Relaxed structures: HfFeZn4

In HfFeZn4, one Hf atom in 4 was replaced by Ti or Ta. All runs used one cell of 24 atoms, in which the atoms and the lattice relaxed.

HfFeZn4 (F-43m), relaxed in r2SCAN:
{"group": "F-43m", "cell": {"a": 6.937}, "sites": [["Fe", "4d", 0.25, 0.25, 0.75], ["Hf", "4a", 0, 0, 0], ["Zn", "16e", 0.1243, 0.1243, 0.3757]]}

HfFeZn4 (F-43m), relaxed in r2SCAN+rVV10:
{"group": "F-43m", "cell": {"a": 6.91}, "sites": [["Fe", "4d", 0.25, 0.25, 0.75], ["Hf", "4a", 0, 0, 0], ["Zn", "16e", 0.1243, 0.1243, 0.3757]]}

Ti substituting for Hf in HfFeZn4 (F-43m), 1 in 4, relaxed in r2SCAN:
{"group": "P-43m", "cell": {"a": 6.91}, "sites": [["Fe", "4e", 0.2494, 0.2494, 0.7506], ["Hf", "3c", 0, 0.5, 0.5], ["Ti", "1a", 0, 0, 0], ["Zn", "4e", 0.3752, 0.3752, 0.3752], ["Zn", "12i", 0.1227, 0.1227, 0.3725]]}

Ti substituting for Hf in HfFeZn4 (F-43m), 1 in 4, relaxed in PBEsol:
{"group": "P-43m", "cell": {"a": 6.88}, "sites": [["Fe", "4e", 0.2494, 0.2494, 0.7506], ["Hf", "3c", 0, 0.5, 0.5], ["Ti", "1a", 0, 0, 0], ["Zn", "4e", 0.3752, 0.3752, 0.3752], ["Zn", "12i", 0.1227, 0.1227, 0.3725]]}

Ti substituting for Hf in HfFeZn4 (F-43m), 1 in 4, relaxed in r2SCAN+rVV10:
{"group": "P-43m", "cell": {"a": 6.884}, "sites": [["Fe", "4e", 0.2493, 0.2493, 0.7507], ["Hf", "3c", 0, 0.5, 0.5], ["Ti", "1a", 0, 0, 0], ["Zn", "4e", 0.3752, 0.3752, 0.3752], ["Zn", "12i", 0.1227, 0.1227, 0.3726]]}

Ta substituting for Hf in HfFeZn4 (F-43m), 1 in 4, spin-polarized, relaxed in r2SCAN (doubtful: the cells may be in different spin or electronic states, so their differences needn't come from the stated change):
{"group": "P-43m", "cell": {"a": 7.012}, "sites": [["Fe", "4e", 0.2493, 0.2493, 0.7507], ["Hf", "3c", 0, 0.5, 0.5], ["Ta", "1a", 0, 0, 0], ["Zn", "4e", 0.3752, 0.3752, 0.3752], ["Zn", "12i", 0.1218, 0.1218, 0.37]]}

Ta substituting for Hf in HfFeZn4 (F-43m), 1 in 4, spin-polarized, relaxed in PBEsol (doubtful):
{"group": "P-43m", "cell": {"a": 6.887}, "sites": [["Fe", "4e", 0.2422, 0.2422, 0.7578], ["Hf", "3c", 0, 0.5, 0.5], ["Ta", "1a", 0, 0, 0], ["Zn", "4e", 0.3755, 0.3755, 0.3755], ["Zn", "12i", 0.1231, 0.1231, 0.3729]]}

Ta substituting for Hf in HfFeZn4 (F-43m), 1 in 4, spin-polarized, relaxed in r2SCAN+rVV10 (doubtful: the cells may be in different spin or electronic states, so their differences needn't come from the stated change):
{"group": "P-43m", "cell": {"a": 6.984}, "sites": [["Fe", "4e", 0.2492, 0.2492, 0.7508], ["Hf", "3c", 0, 0.5, 0.5], ["Ta", "1a", 0, 0, 0], ["Zn", "4e", 0.3752, 0.3752, 0.3752], ["Zn", "12i", 0.1219, 0.1219, 0.3702]]}
